Relaxed structures: HfTaAlC

The Hf and Ta atoms of HfTaAlC were arranged in different patterns on the sites that they share. All patterns used one cell of 16 atoms with 8 of these sites, and the atoms and the lattice relaxed.

HfTaAlC (P-3m1), P-3m1 order with 0% unlike pairs, relaxed in r2SCAN (VASP):
{"group": "P-3m1", "cell": {"a": 3.164, "c": 14.131}, "sites": [["Al", "2d", "1/3", "2/3", 0.743], ["C", "1a", 0, 0, 0], ["C", "1b", 0, 0, 0.5], ["Hf", "2d", "1/3", "2/3", 0.0905], ["Ta", "2d", "1/3", "2/3", 0.4132]]}

HfTaAlC (P-3m1), P-3m1 order with 0% unlike pairs, relaxed in PBE (VASP):
{"group": "P-3m1", "cell": {"a": 3.181, "c": 14.169}, "sites": [["Al", "2d", "1/3", "2/3", 0.2573], ["C", "1a", 0, 0, 0], ["C", "1b", 0, 0, 0.5], ["Hf", "2d", "1/3", "2/3", 0.9096], ["Ta", "2d", "1/3", "2/3", 0.5862]]}

HfTaAlC (P-6m2), relaxed in r2SCAN (VASP):
{"group": "P-6m2", "cell": {"a": 3.15, "c": 14.175}, "sites": [["Al", "1c", "1/3", "2/3", 0], ["Al", "1f", "2/3", "1/3", 0.5], ["C", "2g", 0, 0, 0.2577], ["Hf", "2i", "2/3", "1/3", 0.1656], ["Ta", "2h", "1/3", "2/3", 0.3444]]}

HfTaAlC (P-6m2), relaxed in PBE (VASP):
{"group": "P-6m2", "cell": {"a": 3.164, "c": 14.231}, "sites": [["Al", "1c", "1/3", "2/3", 0], ["Al", "1f", "2/3", "1/3", 0.5], ["C", "2g", 0, 0, 0.2579], ["Hf", "2i", "2/3", "1/3", 0.166], ["Ta", "2h", "1/3", "2/3", 0.3443]]}

HfTaAlC (P63mc), relaxed in r2SCAN (VASP):
{"group": "P6_3mc", "cell": {"a": 3.15, "c": 14.191}, "sites": [["Al", "2b", "1/3", "2/3", 0.2544], ["C", "2a", 0, 0, 0.4963], ["Hf", "2b", "1/3", "2/3", 0.5888], ["Ta", "2b", "1/3", "2/3", 0.9105]]}

HfTaAlC (P63mc), relaxed in PBE (VASP):
{"group": "P6_3mc", "cell": {"a": 3.163, "c": 14.254}, "sites": [["Al", "2b", "1/3", "2/3", 0.2544], ["C", "2a", 0, 0, 0.4962], ["Hf", "2b", "1/3", "2/3", 0.5885], ["Ta", "2b", "1/3", "2/3", 0.9108]]}

HfTaAlC (P-3m1), P-3m1 order with 17% unlike pairs, relaxed in r2SCAN (VASP):
{"group": "P-3m1", "cell": {"a": 3.156, "c": 28.355}, "sites": [["Al", "2d", "1/3", "2/3", 0.1212], ["Al", "2d", "1/3", "2/3", 0.6284], ["C", "1a", 0, 0, 0], ["C", "1b", 0, 0, 0.5], ["C", "2c", 0, 0, 0.2503], ["Hf", "2d", "1/3", "2/3", 0.4547], ["Hf", "2d", "1/3", "2/3", 0.7959], ["Ta", "2d", "1/3", "2/3", 0.2931], ["Ta", "2d", "1/3", "2/3", 0.9567]]}

HfTaAlC (P-3m1), P-3m1 order with 17% unlike pairs, relaxed in PBE (VASP):
{"group": "P-3m1", "cell": {"a": 3.17, "c": 28.45}, "sites": [["Al", "2d", "1/3", "2/3", 0.121], ["Al", "2d", "1/3", "2/3", 0.6285], ["C", "1a", 0, 0, 0], ["C", "1b", 0, 0, 0.5], ["C", "2c", 0, 0, 0.2502], ["Hf", "2d", "1/3", "2/3", 0.4547], ["Hf", "2d", "1/3", "2/3", 0.7959], ["Ta", "2d", "1/3", "2/3", 0.2929], ["Ta", "2d", "1/3", "2/3", 0.9569]]}
